Relaxed structures: TiSn2S6

Sheets with different numbers of layers were taken from layered TiSn2S6, stacked as in the bulk. Each sheet stands free in vacuum, and its atoms and in-plane lattice relaxed.

TiSn2S6 (C2/m), relaxed in r2SCAN+D3(BJ) (VASP):
{"group": "C2/m", "cell": {"a": 13.38, "b": 3.577, "c": 8.496, "beta": 104.64}, "sites": [["S", "4i", 0.0284, 0.5, 0.3182], ["S", "4i", 0.1389, 0, 0.0291], ["S", "4i", 0.1875, 0, 0.6305], ["Sn", "4i", 0.1647, 0.5, 0.8305], ["Ti", "2c", 0, 0, 0.5]]}

A sheet of TiSn2S6 (C2/m), 1 layer, relaxed in r2SCAN+D3(BJ) (VASP):
9
Lattice="9.5545 -0.0031 0 -0.6679 3.5128 0 0 0 15.9798" pbc="T T F"
S 4.988 0.948 6.546
S 7.822 3.307 6.518
S 1.752 2.153 6.593
Ti 3.01 0.572 7.99
Sn 9.187 1.747 7.994
Sn 5.719 2.907 7.986
S 1.032 0.196 9.434
S 3.6 2.504 9.387
S 7.084 1.347 9.462

A sheet of TiSn2S6 (C2/m), 2 layers, relaxed in r2SCAN+D3(BJ) (VASP):
18
Lattice="9.5551 -0.0031 0 -0.668 3.5128 0 0 0 21.6817" pbc="T T F"
S 7.805 3.304 6.4
S 4.957 0.942 6.457
S 1.743 2.151 6.507
Ti 2.984 0.567 7.932
Sn 9.172 1.744 7.871
Sn 5.705 2.905 7.874
S 0.998 0.19 9.333
S 7.074 1.345 9.347
S 3.586 2.502 9.303
S 4.967 0.944 12.335
S 1.487 2.103 12.348
S 7.786 3.3 12.379
Ti 9.057 1.722 13.75
Sn 2.868 0.545 13.81
Sn 5.667 2.898 13.807
S 0.742 0.141 15.175
S 7.084 1.347 15.225
S 3.568 2.498 15.281
